Tetragonal Hf4ZrRh from first principles

The starting structure is a calculated one from the Alexandria database (agm005910495).

We optimised the atoms and lattice with plane-wave r2SCAN in VASP, keeping the symmetry. For comparison we relaxed it with PBEsol (GPAW) and the machine-learned potential PET-OMat-S.

Computing times, on virtual CPUs of a shared Intel Xeon server
Method | k-points | One run
r2SCAN (VASP) | 11×11×3 | not given
r2SCAN (GPAW) | 11×11×3 | 1.8 min on 8 CPUs
PBEsol (GPAW) | 11×11×3 | 1.7 min on 2 CPUs
rMS-RPBEl (VASP) | 11×11×3 | not given
PET-OMat-S | n/a | under 1 s on 1 CPU
One run is the wall time to compute the 6-atom cell from scratch, at fixed geometry with those k-points, plus any analysis of its bands, orbitals and charges, which differs between methods.

The density of states is a broadened average over interpolated bands, and can be 20% or more from the value at the Fermi level itself.

Property | r2SCAN | PBEsol | PET-OMat-S
Formation energy (eV/atom) | −0.301 | −0.285 | −0.281
Volume per atom (Å³) | 20.61 | 20.12 | 20.81
Bulk modulus (GPa) | n/a | 126 | 108
Density of states at E_F (states/eV per atom) | 0.95 | 1.03 | n/a
Shear modulus (GPa) | n/a | 51 | 44
Debye temperature from elasticity (K) | n/a | 247 | 232
Highest phonon at Γ (cm⁻¹) | n/a | 164 | 150

It has no band gap in r2SCAN, and the states at the Fermi level are mainly Hf d and Zr d.

At 0 K, PBEsol finds no imaginary vibration at the zone centre.

{"space_group": "P4/mmm (No. 123)", "abc_angstrom": [3.225, 3.225, 11.891], "angles": [90, 90, 90], "sites": [["Zr", "1a", 0, 0, 0], ["Rh", "1d", 0.5, 0.5, 0.5], ["Hf", "2g", 0, 0, 0.3622], ["Hf", "2h", 0.5, 0.5, 0.1897]]}